Relaxed structures: CuMnP

In CuMnP, every Cu atom was replaced by Co, Ni, Ag or Au. Each began in the structure of CuMnP, and the atoms and the lattice relaxed within its symmetry.

AuMnP (P-62m), spin-polarized, unstable to distortion according to a learned potential, relaxed in PBEsol (VASP):
{"group": "P-62m", "cell": {"a": 6.742, "c": 3.46}, "sites": [["Au", "3f", 0, 0.2981, 0], ["Mn", "3g", 0, 0.6386, 0.5], ["P", "1b", 0, 0, 0.5], ["P", "2c", "1/3", "2/3", 0]]}

AuMnP (P-62m), held on the lattice of CuMnP, spin-polarized, relaxed in PBEsol (VASP):
{"group": "P-62m", "cell": {"a": 5.967, "c": 3.314}, "sites": [["Au", "3f", 0, 0.279, 0], ["Mn", "3g", 0, 0.6211, 0.5], ["P", "1b", 0, 0, 0.5], ["P", "2c", "1/3", "2/3", 0]]}
